Relaxed structures: WGeSi

In WGeSi, one Ge atom in 9 was replaced by Zn, Ga or Sn. All runs used one cell of 27 atoms, in which the atoms and the lattice relaxed.

Zn substituting for Ge in WGeSi (I4mm), 1 in 9, relaxed in PBEsol (Quantum ESPRESSO):
{"group": "I4mm", "cell": {"a": 9.732, "c": 8.043}, "sites": [["Ge", "8c", 0.1664, 0.1664, 0.8333], ["Ge", "8d", 0, 0.3307, 0.3348], ["Si", "2a", 0, 0, 0.6502], ["Si", "8c", 0.1631, 0.1631, 0.1645], ["Si", "8d", 0, 0.3339, 0.6634], ["W", "2a", 0, 0, 0.9976], ["W", "8c", 0.1698, 0.1698, 0.506], ["W", "8d", 0, 0.3343, 0.0032], ["Zn", "2a", 0, 0, 0.3313]]}

Sn substituting for Ge in WGeSi (I4mm), 1 in 9, relaxed in PBEsol (Quantum ESPRESSO):
{"group": "I4mm", "cell": {"a": 9.811, "c": 8.067}, "sites": [["Ge", "8c", 0.1669, 0.1669, 0.8345], ["Ge", "8d", 0, 0.3333, 0.3354], ["Si", "2a", 0, 0, 0.6652], ["Si", "8c", 0.1693, 0.1693, 0.1585], ["Si", "8d", 0, 0.3341, 0.663], ["Sn", "2a", 0, 0, 0.3304], ["W", "2a", 0, 0, 0.9952], ["W", "8c", 0.1692, 0.1692, 0.5072], ["W", "8d", 0, 0.3339, 0.0037]]}
